Computed properties of Mg2TiNb2In (Amm2)

This crystal was built from Ti5In (Amm2) by replacing 80% of the Ti by Mg in an ordered pattern, then making a 1 + 1 superlattice of Mg and Nb (100) planes (on the ordered crystal's own axes).

How was it computed?
Structure relaxed by PBEsol in the program VASP. Also run on that structure: r2SCAN (GPAW). Relaxed separately: the machine-learned potential PET-OMat-S.

Computing times, on virtual CPUs of a shared AMD EPYC server
Method | k-points | One run
PBEsol (VASP) | 11×7×11 | not given
v2-sregTM (VASP) | 11×7×11 | not given
r2SCAN (GPAW) | 11×7×11 | 10 min on 8 CPUs
PET-OMat-S | n/a | under 1 s on 1 CPU
One run is the wall time to compute the 6-atom cell from scratch, at fixed geometry with those k-points, plus any analysis of its bands, orbitals and charges, which differs between methods.

A machine-learned potential finds that this structure, once disturbed, distorts and gains at least 51 meV per atom. The density of states is a broadened average over interpolated bands, and can be 20% or more from the value at the Fermi level itself.

Where are the atoms?
The crystal is orthorhombic (Amm2). Its primitive cell in extended XYZ format, in Å:
6
Lattice="-2.8878 0 0 0 0 -5.0574 1.4439 -7.6935 0" pbc="T T T"
Nb -1.444 -7.616 0
Nb 0 -5.008 0
Ti -1.444 -2.369 0
Mg 0 -3.326 -2.529
Mg -1.444 -0.766 -2.529
In -1.444 -5.892 -2.529

What is known of its stability?
At 0 K, PET-OMat-S finds it unstable against strain. In PBEsol it is unstable against its elements.

What does the calculation predict?
Property | PBEsol | PET-OMat-S | r2SCAN
Formation energy (eV/atom) | 0.179 | 0.188 | n/a
Volume per atom (Å³) | 18.73 | 19.32 | n/a
Density of states within 0.4 eV of E_F (states/eV per atom) | 0.97 | n/a | 0.89

It has no band gap in PBEsol, and the states at the Fermi level are mainly Nb d and Ti d.